Relaxed structures: TaNbCN

One point defect at a time was put into TaNbCN: N vacancy; Nb vacancy; Ta-on-Nb antisite. The perfect cell has 28 atoms. Its lattice was held, and the atoms relaxed.

A neutral N vacancy in TaNbCN (R3m), 28-atom cell, relaxed in PBEsol (Quantum ESPRESSO):
{"group": "R3", "cell": {"a": 8.263, "c": 15.364}, "sites": [["C", "3a", 0, 0, 0.4986], ["C", "9b", 0.0469, 0.8094, 0.1641], ["C", "9b", 0.1416, 0.4288, 0.4998], ["N", "9b", 0.0466, 0.8106, 0.6691], ["N", "9b", 0.1439, 0.4304, 0.0021], ["Nb", "3a", 0, 0, 0.2421], ["Nb", "9b", 0.0501, 0.8069, 0.913], ["Nb", "9b", 0.1436, 0.4279, 0.2437], ["Ta", "3a", 0, 0, 0.7574], ["Ta", "9b", 0.049, 0.8103, 0.4219], ["Ta", "9b", 0.1408, 0.4245, 0.7526]]}

A neutral Nb vacancy in TaNbCN (R3m), 28-atom cell, relaxed in PBEsol (Quantum ESPRESSO):
{"group": "R3", "cell": {"a": 8.263, "c": 15.364}, "sites": [["C", "3a", 0, 0, 0.499], ["C", "9b", 0.0497, 0.8089, 0.1662], ["C", "9b", 0.1435, 0.4267, 0.4983], ["N", "3a", 0, 0, 0.0036], ["N", "9b", 0.0463, 0.8086, 0.6698], ["N", "9b", 0.1364, 0.4162, 0.0031], ["Nb", "9b", 0.0517, 0.8094, 0.9114], ["Nb", "9b", 0.143, 0.4255, 0.2435], ["Ta", "3a", 0, 0, 0.7554], ["Ta", "9b", 0.0547, 0.8222, 0.4157], ["Ta", "9b", 0.1491, 0.4341, 0.7581]]}

A neutral Ta-on-Nb antisite in TaNbCN (R3m), 28-atom cell, relaxed in PBEsol (Quantum ESPRESSO):
{"group": "R3", "cell": {"a": 8.263, "c": 15.364}, "sites": [["C", "3a", 0, 0, 0.4983], ["C", "9b", 0.0468, 0.8106, 0.166], ["C", "9b", 0.1427, 0.4285, 0.4985], ["N", "3a", 0, 0, 0.0023], ["N", "9b", 0.0477, 0.8096, 0.6691], ["N", "9b", 0.1453, 0.4317, 0.0018], ["Nb", "9b", 0.0471, 0.8097, 0.9098], ["Nb", "9b", 0.1431, 0.4292, 0.2433], ["Ta", "3a", 0, 0, 0.2439], ["Ta", "3a", 0, 0, 0.7556], ["Ta", "9b", 0.0461, 0.8075, 0.4229], ["Ta", "9b", 0.1421, 0.4282, 0.7553]]}
